Relaxed structures: Zn8Se3Te5

In Zn8Se3Te5, one Se atom in 9 (site 3 of 3) was replaced by Cl or Sb. All runs used one cell of 48 atoms, in which the atoms and the lattice relaxed.

Zn8Se3Te5 (P3m1), relaxed in PBEsol:
{"group": "P3m1", "cell": {"a": 4.171, "c": 27.403}, "sites": [["Se", "1b", "1/3", "2/3", 0.0327], ["Se", "1b", "1/3", "2/3", 0.2792], ["Se", "1c", "2/3", "1/3", 0.6559], ["Te", "1b", "1/3", "2/3", 0.5335], ["Te", "1b", "1/3", "2/3", 0.7801], ["Te", "1c", "2/3", "1/3", 0.1568], ["Te", "1c", "2/3", "1/3", 0.4033], ["Te", "1c", "2/3", "1/3", 0.9103], ["Zn", "1b", "1/3", "2/3", 0.1218], ["Zn", "1b", "1/3", "2/3", 0.3683], ["Zn", "1b", "1/3", "2/3", 0.6296], ["Zn", "1b", "1/3", "2/3", 0.8755], ["Zn", "1c", "2/3", "1/3", 0.0064], ["Zn", "1c", "2/3", "1/3", 0.2528], ["Zn", "1c", "2/3", "1/3", 0.4988], ["Zn", "1c", "2/3", "1/3", 0.7451]]}

Zn8Se3Te5 (P3m1), relaxed in HSE06:
{"group": "P3m1", "cell": {"a": 4.225, "c": 27.754}, "sites": [["Se", "1b", "1/3", "2/3", 0.0327], ["Se", "1b", "1/3", "2/3", 0.2792], ["Se", "1c", "2/3", "1/3", 0.656], ["Te", "1b", "1/3", "2/3", 0.5335], ["Te", "1b", "1/3", "2/3", 0.78], ["Te", "1c", "2/3", "1/3", 0.1567], ["Te", "1c", "2/3", "1/3", 0.4032], ["Te", "1c", "2/3", "1/3", 0.9102], ["Zn", "1b", "1/3", "2/3", 0.1219], ["Zn", "1b", "1/3", "2/3", 0.3683], ["Zn", "1b", "1/3", "2/3", 0.6296], ["Zn", "1b", "1/3", "2/3", 0.8756], ["Zn", "1c", "2/3", "1/3", 0.0063], ["Zn", "1c", "2/3", "1/3", 0.2528], ["Zn", "1c", "2/3", "1/3", 0.4988], ["Zn", "1c", "2/3", "1/3", 0.7451]]}

Cl substituting for Se (site 3 of 3) in Zn8Se3Te5 (P3m1), 1 in 9, relaxed in PBEsol (doubtful: the k-mesh, or the interpolation on it, may be too coarse):
48
Lattice="0 7.2657 0.0003 -6.293 -3.6328 -0.0001 0 0.0011 27.3053" pbc="T T T"
Te -6.289 -1.215 2.452
Te -4.193 2.421 2.45
Te -2.097 6.051 2.452
Zn -6.29 1.209 3.412
Zn -2.095 1.209 3.412
Zn -4.193 4.84 3.404
Te -6.29 1.21 6.009
Te -2.095 1.21 6.009
Te -4.193 4.843 6.005
Zn -6.29 -1.212 6.97
Zn -4.193 2.421 6.971
Zn -2.095 6.053 6.971
Se -6.29 -1.212 9.398
Se -4.193 2.422 9.398
Se -2.095 6.054 9.398
Zn -6.29 1.21 10.088
Zn -2.095 1.21 10.088
Zn -4.193 4.843 10.09
Te -6.29 1.211 12.733
Te -2.095 1.211 12.733
Te -4.193 4.844 12.736
Zn -6.291 -1.21 13.668
Zn -4.193 2.421 13.669
Zn -2.094 6.055 13.669
Te -4.193 2.419 16.295
Te 0.001 2.423 16.295
Te -2.093 6.055 16.295
Zn -6.29 1.21 17.238
Zn -2.095 1.21 17.238
Zn -4.193 4.843 17.224
Se -6.29 1.21 19.695
Se -2.095 1.21 19.695
Se -4.193 4.843 19.68
Zn -6.285 -1.216 20.331
Zn -4.193 2.427 20.33
Zn -2.1 6.05 20.331
Te -6.284 -1.217 23.019
Te -4.193 2.426 23.017
Te -2.102 6.048 23.019
Zn -6.29 1.208 23.912
Zn -2.095 1.208 23.912
Zn -4.193 4.84 23.92
Se -6.289 1.21 26.369
Se -2.096 1.21 26.369
Cl -4.193 4.833 26.396
Zn -4.193 2.24 27.166
Zn -0.165 2.517 27.169
Zn -1.927 6.15 27.17

Cl substituting for Se (site 3 of 3) in Zn8Se3Te5 (P3m1), 1 in 9, relaxed in r2SCAN (doubtful: the k-mesh, or the interpolation on it, may be too coarse):
48
Lattice="0 7.3207 0.0024 -6.3437 -3.6604 -0.0012 0 0.009 27.5133" pbc="T T T"
Te -6.341 -1.22 2.473
Te -4.226 2.438 2.466
Te -2.112 6.1 2.475
Zn -6.339 1.221 3.444
Zn -2.113 1.221 3.444
Zn -4.226 4.872 3.427
Te -4.226 -2.436 6.046
Te -6.34 1.225 6.059
Te -2.112 1.225 6.059
Zn -6.339 -1.218 7.025
Zn -2.113 -1.218 7.025
Zn -4.226 2.446 7.027
Se -6.34 -1.218 9.465
Se -4.226 2.444 9.467
Se -2.113 6.103 9.467
Zn -6.341 1.223 10.167
Zn -2.112 1.223 10.167
Zn -4.226 4.883 10.17
Te -6.341 1.223 12.831
Te -2.112 1.223 12.831
Te -4.226 4.884 12.835
Zn -6.342 -1.217 13.77
Zn -4.226 2.442 13.772
Zn -2.111 6.104 13.773
Te -6.342 -1.219 16.42
Te -4.226 2.439 16.422
Te -2.11 6.102 16.422
Zn -6.341 1.22 17.367
Zn -2.111 1.22 17.367
Zn -4.226 4.881 17.358
Se -6.342 1.22 19.84
Se -2.11 1.22 19.84
Se -4.226 4.881 19.831
Zn -6.336 -1.223 20.485
Zn -4.226 2.444 20.479
Zn -2.117 6.098 20.488
Te -6.332 -1.225 23.201
Te -4.226 2.439 23.19
Te -2.121 6.096 23.203
Zn -6.343 1.221 24.092
Zn -2.11 1.221 24.092
Zn -4.226 4.868 24.091
Se -6.332 1.24 26.57
Se -2.12 1.24 26.57
Cl -4.226 4.814 26.578
Zn -1.885 -1.075 27.397
Zn -4.226 2.296 27.367
Zn -0.224 2.585 27.398

Cl substituting for Se (site 3 of 3) in Zn8Se3Te5 (P3m1), 1 in 9, relaxed in HSE06:
48
Lattice="0 7.3688 0.0018 -6.3836 -3.6844 -0.0009 0 0.0066 27.6847" pbc="T T T"
Te -6.375 -1.229 2.491
Te -2.13 -1.229 2.491
Te -4.253 2.464 2.486
Zn -6.38 1.231 3.458
Zn -2.126 1.231 3.458
Zn -4.253 4.911 3.461
Te -4.253 -2.453 6.098
Te -6.38 1.232 6.102
Te -2.125 1.232 6.102
Zn -6.382 -1.224 7.068
Zn -2.124 -1.224 7.068
Zn -4.253 2.459 7.07
Se -6.38 -1.226 9.528
Se -4.253 2.46 9.53
Se -2.126 6.143 9.53
Zn -6.381 1.231 10.243
Zn -2.125 1.231 10.243
Zn -4.253 4.915 10.247
Te -6.381 1.231 12.917
Te -2.125 1.231 12.917
Te -4.253 4.915 12.92
Zn -6.381 -1.226 13.86
Zn -4.253 2.458 13.861
Zn -2.124 6.143 13.862
Te -6.382 -1.227 16.522
Te -4.253 2.455 16.524
Te -2.124 6.142 16.524
Zn -6.381 1.228 17.475
Zn -2.125 1.228 17.475
Zn -4.253 4.913 17.467
Se -6.381 1.228 19.96
Se -2.124 1.228 19.96
Se -4.253 4.912 19.952
Zn -6.377 -1.231 20.615
Zn -4.253 2.459 20.612
Zn -2.129 6.138 20.617
Te -6.382 -1.229 23.341
Te -4.253 2.449 23.335
Te -2.124 6.14 23.342
Zn -4.253 4.906 24.203
Zn -6.381 1.228 24.255
Zn -2.125 1.228 24.255
Se -6.377 1.238 26.742
Se -2.129 1.238 26.742
Cl -4.253 4.88 26.705
Zn -4.253 2.295 27.525
Zn -0.173 2.564 27.538
Zn -1.95 6.249 27.539

Sb substituting for Se (site 3 of 3) in Zn8Se3Te5 (P3m1), 1 in 9, relaxed in PBEsol (doubtful: the k-mesh, or the interpolation on it, may be too coarse):
{"group": "P31m", "cell": {"a": 7.218, "c": 27.636}, "sites": [["Sb", "1a", 0, 0, 0.9674], ["Se", "1a", 0, 0, 0.7202], ["Se", "2b", "1/3", "2/3", 0.7186], ["Se", "2b", "1/3", "2/3", 0.9671], ["Se", "3c", 0, 0.6674, 0.345], ["Te", "1a", 0, 0, 0.2194], ["Te", "1a", 0, 0, 0.4665], ["Te", "2b", "1/3", "2/3", 0.2222], ["Te", "2b", "1/3", "2/3", 0.4665], ["Te", "3c", 0, 0.661, 0.091], ["Te", "3c", 0, 0.6637, 0.8408], ["Te", "3c", 0, 0.6677, 0.5958], ["Zn", "1a", 0, 0, 0.123], ["Zn", "1a", 0, 0, 0.3713], ["Zn", "1a", 0, 0, 0.6322], ["Zn", "1a", 0, 0, 0.876], ["Zn", "2b", "1/3", "2/3", 0.1276], ["Zn", "2b", "1/3", "2/3", 0.371], ["Zn", "2b", "1/3", "2/3", 0.6307], ["Zn", "2b", "1/3", "2/3", 0.8789], ["Zn", "3c", 0, 0.6586, 0.9931], ["Zn", "3c", 0, 0.6637, 0.746], ["Zn", "3c", 0, 0.6668, 0.5014], ["Zn", "3c", 0, 0.6695, 0.2566]]}

Sb substituting for Se (site 3 of 3) in Zn8Se3Te5 (P3m1), 1 in 9, relaxed in r2SCAN (doubtful: the k-mesh, or the interpolation on it, may be too coarse):
{"group": "P31m", "cell": {"a": 7.276, "c": 27.816}, "sites": [["Sb", "1a", 0, 0, 0.9672], ["Se", "1a", 0, 0, 0.7199], ["Se", "2b", "1/3", "2/3", 0.7186], ["Se", "2b", "1/3", "2/3", 0.967], ["Se", "3c", 0, 0.6673, 0.3449], ["Te", "1a", 0, 0, 0.2198], ["Te", "1a", 0, 0, 0.4666], ["Te", "2b", "1/3", "2/3", 0.2223], ["Te", "2b", "1/3", "2/3", 0.4665], ["Te", "3c", 0, 0.6615, 0.0913], ["Te", "3c", 0, 0.6636, 0.8408], ["Te", "3c", 0, 0.6674, 0.5959], ["Zn", "1a", 0, 0, 0.1234], ["Zn", "1a", 0, 0, 0.3713], ["Zn", "1a", 0, 0, 0.6319], ["Zn", "1a", 0, 0, 0.8758], ["Zn", "2b", "1/3", "2/3", 0.1274], ["Zn", "2b", "1/3", "2/3", 0.3711], ["Zn", "2b", "1/3", "2/3", 0.6307], ["Zn", "2b", "1/3", "2/3", 0.8788], ["Zn", "3c", 0, 0.6594, 0.9931], ["Zn", "3c", 0, 0.664, 0.746], ["Zn", "3c", 0, 0.6668, 0.5013], ["Zn", "3c", 0, 0.669, 0.2565]]}

Sb substituting for Se (site 3 of 3) in Zn8Se3Te5 (P3m1), 1 in 9, relaxed in HSE06:
{"group": "P31m", "cell": {"a": 7.319, "c": 27.958}, "sites": [["Sb", "1a", 0, 0, 0.9668], ["Se", "1a", 0, 0, 0.7199], ["Se", "2b", "1/3", "2/3", 0.7186], ["Se", "2b", "1/3", "2/3", 0.9669], ["Se", "3c", 0, 0.6672, 0.3448], ["Te", "1a", 0, 0, 0.2201], ["Te", "1a", 0, 0, 0.4665], ["Te", "2b", "1/3", "2/3", 0.2222], ["Te", "2b", "1/3", "2/3", 0.4665], ["Te", "3c", 0, 0.6618, 0.0914], ["Te", "3c", 0, 0.6636, 0.8407], ["Te", "3c", 0, 0.6674, 0.5958], ["Zn", "1a", 0, 0, 0.124], ["Zn", "1a", 0, 0, 0.3712], ["Zn", "1a", 0, 0, 0.6316], ["Zn", "1a", 0, 0, 0.8756], ["Zn", "2b", "1/3", "2/3", 0.1276], ["Zn", "2b", "1/3", "2/3", 0.371], ["Zn", "2b", "1/3", "2/3", 0.6305], ["Zn", "2b", "1/3", "2/3", 0.8782], ["Zn", "3c", 0, 0.6579, 0.9946], ["Zn", "3c", 0, 0.6642, 0.7456], ["Zn", "3c", 0, 0.6668, 0.501], ["Zn", "3c", 0, 0.6687, 0.2564]]}
